Relaxed structures: RuB2

In RuB2, a fraction x of the B atoms was replaced by C. Every composition used one cell of 12 atoms with 8 of these sites, and the atoms and the lattice relaxed.

RuB2 (Pmmn), relaxed in PBEsol (our DFT code):
{"group": "Pmmn", "origin": 2, "cell": {"a": 2.851, "b": 4.622, "c": 4.024}, "sites": [["B", "4e", 0.25, 0.0538, 0.6374], ["Ru", "2a", 0.25, 0.25, 0.1513]]}

RuB2 (Pmmn), relaxed in LDA (VASP):
{"group": "Pmmn", "origin": 2, "cell": {"a": 2.835, "b": 4.606, "c": 4.011}, "sites": [["B", "4e", 0.25, 0.0546, 0.637], ["Ru", "2a", 0.25, 0.25, 0.1508]]}

RuB2 (Pmmn), relaxed in vdW-DF3-opt1 (Quantum ESPRESSO):
{"group": "Pmmn", "origin": 2, "cell": {"a": 2.865, "b": 4.644, "c": 4.042}, "sites": [["B", "4e", 0.25, 0.0544, 0.6378], ["Ru", "2a", 0.25, 0.25, 0.1516]]}

RuB2 (Pmmn), relaxed in HSE06 (our DFT code):
{"group": "Pmmn", "origin": 2, "cell": {"a": 2.846, "b": 4.618, "c": 4.024}, "sites": [["B", "4e", 0.25, 0.0535, 0.6389], ["Ru", "2a", 0.25, 0.25, 0.1535]]}

Ru2B3C (Fmm2), relaxed in LDA (VASP):
{"group": "Fmm2", "cell": {"a": 5.601, "b": 9.116, "c": 8.032}, "sites": [["B", "8c", 0, 0.1581, 0.5671], ["B", "16e", 0.2403, 0.0968, 0.9364], ["C", "8c", 0, 0.1584, 0.0592], ["Ru", "8c", 0, 0.2457, 0.3239], ["Ru", "8d", 0.2498, 0, 0.677]]}

Ru2B3C (Fmm2), relaxed in r2SCAN (our DFT code):
{"group": "Fmm2", "cell": {"a": 5.674, "b": 9.181, "c": 8.097}, "sites": [["B", "8c", 0, 0.1587, 0.5671], ["B", "16e", 0.2412, 0.0967, 0.9359], ["C", "8c", 0, 0.1584, 0.06], ["Ru", "8c", 0, 0.2467, 0.3257], ["Ru", "8d", 0.2478, 0, 0.6754]]}

RuBC (Amm2), relaxed in PBEsol (our DFT code):
{"group": "Amm2", "cell": {"a": 4.151, "b": 2.727, "c": 4.718}, "sites": [["B", "2b", 0.5, 0, 0.7776], ["C", "2b", 0.5, 0, 0.1112], ["Ru", "2a", 0, 0, 0.1113]]}

RuBC (Amm2), relaxed in LDA (VASP):
{"group": "Amm2", "cell": {"a": 4.137, "b": 2.71, "c": 4.689}, "sites": [["B", "2b", 0.5, 0, 0.7776], ["C", "2b", 0.5, 0, 0.1112], ["Ru", "2a", 0, 0, 0.1112]]}

RuBC (Amm2), relaxed in vdW-DF3-opt1 (Quantum ESPRESSO):
{"group": "Amm2", "cell": {"a": 4.195, "b": 2.732, "c": 4.726}, "sites": [["B", "2b", 0.5, 0, 0.7776], ["C", "2b", 0.5, 0, 0.1111], ["Ru", "2a", 0, 0, 0.1113]]}

RuBC (Amm2), relaxed in r2SCAN (our DFT code):
{"group": "Amm2", "cell": {"a": 4.21, "b": 2.728, "c": 4.719}, "sites": [["B", "2b", 0.5, 0, 0.7776], ["C", "2b", 0.5, 0, 0.1111], ["Ru", "2a", 0, 0, 0.1113]]}

RuBC (Amm2), relaxed in HSE06 (our DFT code):
{"group": "Amm2", "cell": {"a": 4.16, "b": 2.719, "c": 4.703}, "sites": [["B", "2b", 0.5, 0, 0.7775], ["C", "2b", 0.5, 0, 0.1111], ["Ru", "2a", 0, 0, 0.1114]]}

Ru2BC3 (Fmm2), relaxed in LDA (VASP):
{"group": "Fmm2", "cell": {"a": 5.221, "b": 9.262, "c": 8.48}, "sites": [["B", "8c", 0, 0.1641, 0.4922], ["C", "8c", 0, 0.1645, 0.0036], ["C", "16e", 0.2394, 0.0796, 0.0008], ["Ru", "8c", 0, 0.2462, 0.7409], ["Ru", "8d", 0.2486, 0, 0.2618]]}

Ru2BC3 (Fmm2), relaxed in r2SCAN (our DFT code):
{"group": "Fmm2", "cell": {"a": 5.253, "b": 9.212, "c": 8.912}, "sites": [["B", "8c", 0, 0.1646, 0.4994], ["C", "8c", 0, 0.1639, 0.0055], ["C", "16e", 0.2399, 0.0798, 0.995], ["Ru", "8c", 0, 0.2497, 0.2347], ["Ru", "8d", 0.2493, 0, 0.7705]]}

RuC2 (Pmmn), relaxed in PBEsol (our DFT code):
{"group": "Pmmn", "origin": 2, "cell": {"a": 2.545, "b": 4.324, "c": 5.029}, "sites": [["C", "4e", 0.25, 0.0814, 0.4694], ["Ru", "2a", 0.25, 0.25, 0.069]]}

RuC2 (Pmmn), relaxed in LDA (VASP):
{"group": "Pmmn", "origin": 2, "cell": {"a": 2.53, "b": 4.302, "c": 5.006}, "sites": [["C", "4e", 0.25, 0.0813, 0.4696], ["Ru", "2a", 0.25, 0.25, 0.0679]]}

RuC2 (Pmmn), relaxed in vdW-DF3-opt1 (Quantum ESPRESSO):
{"group": "Pmmn", "origin": 2, "cell": {"a": 2.543, "b": 4.292, "c": 5.233}, "sites": [["C", "4e", 0.25, 0.0812, 0.4724], ["Ru", "2a", 0.25, 0.25, 0.0802]]}

RuC2 (Pmmn), relaxed in r2SCAN (our DFT code):
{"group": "Pmmn", "origin": 2, "cell": {"a": 2.538, "b": 4.269, "c": 5.303}, "sites": [["C", "4e", 0.25, 0.0814, 0.4732], ["Ru", "2a", 0.25, 0.25, 0.0843]]}

RuC2 (Pmmn), relaxed in HSE06 (our DFT code):
{"group": "Pmmn", "origin": 2, "cell": {"a": 2.577, "b": 4.423, "c": 4.579}, "sites": [["C", "4e", 0.25, 0.0833, 0.4698], ["Ru", "2a", 0.25, 0.25, 0.0428]]}
